Cubic Sc4Fe3Ru from first principles

Sc4Fe3Ru was derived from ScCo (Pm-3m) by replacing Co by Fe, then replacing 25% of the Fe by Ru in an ordered pattern.

The DFT code relaxed the cell in PBEsol, with the DFT code's soft PAW datasets, plane waves to 420 eV, Gaussian smearing of 0.1 eV. A copy was also relaxed with the machine-learned potential MACE-MPA-0 and r2SCAN.

Computing times, on virtual CPUs of a shared AMD EPYC server
Method | k-points | One run
PBEsol | 8×8×8 | 35 s on 1 CPU
r2SCAN | 8×8×8 | 52 s on 1 CPU
HSE06 | 7×7×7 | 58 s on 12 CPUs
MACE-MPA-0 | n/a | under 1 s on 1 CPU
PBEsol+DMFT (w2dynamics) | 12×12×12 | not given
One run is the wall time to compute the 8-atom cell from scratch, at fixed geometry with those k-points, plus any analysis of its bands, orbitals and charges, which differs between methods. DMFT's k-points and times are for primitive cells, which can have fewer atoms, and one run covers its bands and all the iterations of its loop.

The density of states is a broadened average over interpolated bands, and can be 20% or more from the value at the Fermi level itself. Bulk Sc4Fe3Ru was computed with parallel spins. At its relaxed geometry under PBEsol, one antiparallel start ends about 35 meV per magnetic atom higher, and no other order was tried.

{"space_group": "Im-3m (No. 229)", "abc_angstrom": [6.231, 6.231, 6.231], "angles": [90, 90, 90], "sites": [["Sc", "8c", 0.25, 0.25, 0.25], ["Ru", "2a", 0, 0, 0], ["Fe", "6b", 0, 0, 0.5]]}

Property | PBEsol | MACE-MPA-0 | r2SCAN
Formation energy (eV/atom) | −0.147 | −0.154 | n/a
Spin moment per atom (μB) | 0.33 | n/a | 0.68
Volume per atom (Å³) | 15.12 | 15.96 | n/a
Bulk modulus (GPa) | 116 | 119 | n/a
Density of states within 0.4 eV of E_F (states/eV per atom) | 1.30 | n/a | 1.17
Shear modulus (GPa) | 44 | 43 | n/a
Debye temperature from elasticity (K) | 360 | 361 | n/a

It has no band gap in PBEsol, and the states at the Fermi level are mainly Fe d. Dynamical mean-field theory (PBEsol+DMFT in w2dynamics; U = 6.6 eV and J = 0.82 eV on Fe d; U = 4.7 eV and J = 0.62 eV on Ru d) describes the paramagnet at 600 K. Such results depend on U and J. The paramagnet is a Fermi liquid. It has a mass enhancement of 1.8 and unscreened d moments of up to 0.9 μB.

At 0 K, PBEsol finds no imaginary vibration at the zone centre, though r2SCAN finds it unstable against strain.